Relaxed structures: WMoSSe3

In WMoSSe3, one W atom in 6 (next to 3 S and 3 Se) was replaced by Ga, Sb or Ta. All runs used one cell of 36 atoms, in which the atoms and the lattice relaxed.

Ga substituting for W (next to 3 S and 3 Se) in WMoSSe3 (P3m1), 1 in 6, relaxed in PBE+D3(BJ) (VASP):
{"group": "P31m", "cell": {"a": 5.668, "c": 25.101}, "sites": [["Ga", "1a", 0, 0, 0.1416], ["Mo", "1a", 0, 0, 0.6221], ["Mo", "2b", "1/3", "2/3", 0.6221], ["Mo", "3c", 0, 0.3333, 0.3678], ["S", "1a", 0, 0, 0.3075], ["S", "2b", "1/3", "2/3", 0.3078], ["S", "3c", 0, 0.3549, 0.1943], ["Se", "1a", 0, 0, 0.4351], ["Se", "1a", 0, 0, 0.8092], ["Se", "1a", 0, 0, 0.9437], ["Se", "2b", "1/3", "2/3", 0.4351], ["Se", "2b", "1/3", "2/3", 0.8091], ["Se", "2b", "1/3", "2/3", 0.9438], ["Se", "3c", 0, 0.3333, 0.689], ["Se", "3c", 0, 0.3333, 0.5553], ["Se", "3c", 0, 0.3408, 0.0644], ["W", "2b", "1/3", "2/3", 0.1317], ["W", "3c", 0, 0.3337, 0.8764]]}

Sb substituting for W (next to 3 S and 3 Se) in WMoSSe3 (P3m1), 1 in 6, relaxed in PBE+D3(BJ) (VASP):
{"group": "P31m", "cell": {"a": 5.714, "c": 25.035}, "sites": [["Mo", "1a", 0, 0, 0.6224], ["Mo", "2b", "1/3", "2/3", 0.6224], ["Mo", "3c", 0, 0.3332, 0.3681], ["S", "1a", 0, 0, 0.3079], ["S", "2b", "1/3", "2/3", 0.3083], ["S", "3c", 0, 0.3696, 0.1955], ["Sb", "1a", 0, 0, 0.1347], ["Se", "1a", 0, 0, 0.4353], ["Se", "1a", 0, 0, 0.8095], ["Se", "1a", 0, 0, 0.9439], ["Se", "2b", "1/3", "2/3", 0.4353], ["Se", "2b", "1/3", "2/3", 0.8095], ["Se", "2b", "1/3", "2/3", 0.9435], ["Se", "3c", 0, 0.3333, 0.5558], ["Se", "3c", 0, 0.3333, 0.689], ["Se", "3c", 0, 0.3617, 0.0628], ["W", "2b", "1/3", "2/3", 0.1325], ["W", "3c", 0, 0.3332, 0.8765]]}

Ta substituting for W (next to 3 S and 3 Se) in WMoSSe3 (P3m1), 1 in 6, spin-polarized, relaxed in PBE+D3(BJ) (VASP):
{"group": "P31m", "cell": {"a": 5.648, "c": 25.075}, "sites": [["Mo", "1a", 0, 0, 0.6226], ["Mo", "2b", "1/3", "2/3", 0.6226], ["Mo", "3c", 0, 0.6667, 0.3675], ["S", "1a", 0, 0, 0.3073], ["S", "2b", "1/3", "2/3", 0.3073], ["S", "3c", 0, 0.6607, 0.1937], ["Se", "1a", 0, 0, 0.4351], ["Se", "1a", 0, 0, 0.8096], ["Se", "1a", 0, 0, 0.9447], ["Se", "2b", "1/3", "2/3", 0.4351], ["Se", "2b", "1/3", "2/3", 0.8096], ["Se", "2b", "1/3", "2/3", 0.9447], ["Se", "3c", 0, 0.6626, 0.0643], ["Se", "3c", 0, 0.6667, 0.5555], ["Se", "3c", 0, 0.6667, 0.6896], ["Ta", "1a", 0, 0, 0.1332], ["W", "2b", "1/3", "2/3", 0.1328], ["W", "3c", 0, 0.6667, 0.8771]]}
